Relaxed structures: La8IrPt5

One point defect at a time was put into La8IrPt5: La vacancy (next to 3 Pt); Pt-on-La antisite (next to 3 Pt); Ir-on-Pt antisite (site 2 of 2). The perfect cell has 28 atoms. Its lattice was held, and the atoms relaxed.

La8IrPt5 (I-4), relaxed in PBEsol:
{"group": "I-4", "cell": {"a": 8.96, "c": 9.042}, "sites": [["Ir", "2a", 0, 0, 0], ["La", "8g", 0.0588, 0.6964, 0.0638], ["La", "8g", 0.0588, 0.812, 0.6872], ["Pt", "2d", 0, 0.5, 0.75], ["Pt", "8g", 0.1218, 0.7503, 0.3765]]}

A neutral La vacancy (next to 3 Pt) in La8IrPt5 (I-4), 28-atom cell, relaxed in r2SCAN:
27
Lattice="-9.0919 0 0 0 -9.0919 0 0 0 9.2039" pbc="T T T"
La -0.52 -6.508 0.151
Ir -9.063 -0.148 0.161
La -8.578 -2.882 0.577
Pt -6.846 -5.768 1.12
Pt -2.304 -3.367 1.164
La -5.082 -2.846 1.722
La -3.971 -6.277 1.847
Pt -4.558 -0.031 2.229
La -7.358 -8.561 2.92
La -1.744 -0.542 2.864
Pt -1.071 -6.814 3.143
Pt -8.055 -2.256 3.552
La -7.3 -5.106 4.018
La -1.757 -4.07 4.011
Ir -4.515 -4.627 4.688
La -5.226 -1.817 5.209
La -3.691 -7.343 5.368
Pt -6.604 -7.949 5.748
Pt -2.447 -1.288 5.715
La -8.76 -1.193 6.351
Pt -9.061 -4.189 6.852
La -6.322 -5.054 7.465
La -2.822 -4.001 7.513
Pt -5.575 -2.296 8.1
Pt -3.596 -6.785 8.221
La -6.286 -8.592 8.627
La -2.734 -0.499 8.589

A neutral La vacancy (next to 3 Pt) in La8IrPt5 (I-4), 28-atom cell, relaxed in PBEsol:
27
Lattice="-8.9598 0 0 0 -8.9598 0 0 0 9.0417" pbc="T T T"
La -0.531 -6.38 0.081
Ir -8.933 -0.14 0.177
La -8.429 -2.867 0.549
Pt -6.757 -5.692 1.103
Pt -2.266 -3.342 1.138
La -5.03 -2.838 1.733
La -3.901 -6.18 1.836
Pt -4.494 -0.038 2.22
La -7.278 -8.423 2.845
La -1.705 -0.562 2.797
Pt -1.038 -6.71 3.056
Pt -7.951 -2.236 3.507
La -7.233 -5.072 3.973
La -1.703 -3.992 3.955
Ir -4.453 -4.56 4.611
La -5.193 -1.772 5.118
La -3.569 -7.26 5.254
Pt -6.476 -7.812 5.643
Pt -2.422 -1.281 5.618
La -8.631 -1.091 6.255
Pt -8.912 -4.079 6.697
La -6.204 -5.01 7.312
La -2.8 -3.924 7.361
Pt -5.521 -2.269 7.973
Pt -3.542 -6.692 8.072
La -6.173 -8.456 8.5
La -2.726 -0.524 8.467

A neutral Pt-on-La antisite (next to 3 Pt) in La8IrPt5 (I-4), 28-atom cell, relaxed in r2SCAN:
28
Lattice="-9.0919 0 0 0 -9.0919 0 0 0 9.2039" pbc="T T T"
Ir -0.014 -0.02 0.084
La -0.498 -6.369 0.294
La -8.586 -2.665 0.64
Pt -2.305 -3.542 0.953
Pt -6.849 -5.623 1.106
La -4.088 -6.263 1.652
La -5.068 -2.801 1.667
Pt -4.415 -0.001 2.371
La -7.226 -8.501 2.932
La -1.562 -0.311 2.971
Pt -7.939 -2.195 3.484
La -1.76 -4.058 3.816
La -7.301 -5.038 4.016
Pt -0.749 -6.851 4.189
Ir -4.468 -4.591 4.556
La -4.986 -1.88 5.157
La -3.833 -7.283 5.27
Pt -2.284 -1.208 5.738
Pt -7.439 -7.57 5.783
La -8.599 -1.449 6.277
Pt -9.073 -5.183 6.542
Pt -0.978 -7.84 6.792
La -2.626 -4.098 7.281
La -6.271 -4.93 7.486
Pt -5.698 -2.142 8.036
Pt -3.516 -6.819 8.093
La -6.411 -8.436 8.468
La -2.747 -0.527 8.598

A neutral Pt-on-La antisite (next to 3 Pt) in La8IrPt5 (I-4), 28-atom cell, relaxed in PBEsol:
28
Lattice="-8.9598 0 0 0 -8.9598 0 0 0 9.0417" pbc="T T T"
Ir -0.003 -0.023 0.079
La -0.504 -6.259 0.316
La -8.432 -2.677 0.584
Pt -2.264 -3.457 0.96
Pt -6.731 -5.55 1.079
La -3.976 -6.158 1.668
La -5.007 -2.784 1.662
Pt -4.364 -0.007 2.312
La -7.145 -8.363 2.859
La -1.531 -0.347 2.886
Pt -7.822 -2.171 3.407
La -1.705 -3.966 3.782
La -7.2 -4.976 3.937
Pt -0.749 -6.758 4.082
Ir -4.41 -4.512 4.475
La -4.957 -1.802 5.058
La -3.763 -7.199 5.162
Pt -2.261 -1.175 5.628
Pt -7.342 -7.463 5.695
La -8.464 -1.434 6.18
Pt -0.004 -5.092 6.423
Pt -0.991 -7.722 6.683
La -2.621 -4.019 7.155
La -6.163 -4.885 7.32
Pt -5.598 -2.124 7.904
Pt -3.453 -6.716 7.96
La -6.29 -8.299 8.341
La -2.73 -0.542 8.464

A neutral Ir-on-Pt antisite (site 2 of 2) in La8IrPt5 (I-4), 28-atom cell, relaxed in r2SCAN:
28
Lattice="-9.0919 0 0 0 -9.0919 0 0 0 9.2039" pbc="T T T"
La -8.588 -2.729 0.62
La -0.522 -6.366 0.652
Pt -6.796 -5.653 1.136
Pt -2.287 -3.445 1.11
La -4.006 -6.299 1.72
La -5.055 -2.831 1.694
Pt -4.57 -0.018 2.294
La -7.39 -8.551 2.913
La -1.725 -0.439 2.944
Ir -1.106 -6.828 3.451
Pt -7.953 -2.258 3.474
La -7.289 -5.06 3.989
La -1.771 -4.099 3.961
Ir -4.556 -4.534 4.608
La -4.035 -7.263 5.198
La -5.048 -1.802 5.188
Pt -6.822 -7.995 5.758
Pt -2.269 -1.135 5.773
La -0.543 -7.332 6.216
La -8.569 -1.722 6.321
Pt 0 -4.527 6.919
La -6.293 -5.071 7.505
La -2.825 -4.025 7.482
Pt -3.466 -6.812 8.065
Pt -5.647 -2.285 8.055
La -6.354 -8.585 8.611
La -2.724 -0.51 8.615
Ir -9.078 -0.021 9.185

A neutral Ir-on-Pt antisite (site 2 of 2) in La8IrPt5 (I-4), 28-atom cell, relaxed in PBEsol:
28
Lattice="-8.9598 0 0 0 -8.9598 0 0 0 9.0417" pbc="T T T"
La -0.537 -6.248 0.62
La -8.436 -2.72 0.588
Pt -6.698 -5.576 1.109
Pt -2.249 -3.382 1.096
La -3.927 -6.187 1.713
La -5.003 -2.809 1.69
Pt -4.504 -0.015 2.257
La -7.304 -8.411 2.842
La -1.684 -0.467 2.861
Ir -1.096 -6.726 3.393
Pt -7.842 -2.232 3.412
La -7.216 -5.017 3.93
La -1.727 -4.008 3.917
Ir -4.491 -4.47 4.523
La -3.942 -7.188 5.087
La -5.003 -1.749 5.085
Pt -6.715 -7.87 5.654
Pt -2.239 -1.118 5.662
La -0.548 -7.247 6.141
La -8.428 -1.677 6.227
Pt -8.958 -4.463 6.796
La -6.176 -5.014 7.341
La -2.799 -3.948 7.335
Pt -3.405 -6.715 7.924
Pt -5.572 -2.247 7.919
La -6.235 -8.432 8.478
La -2.715 -0.525 8.476
Ir -8.949 -0.016 9.026
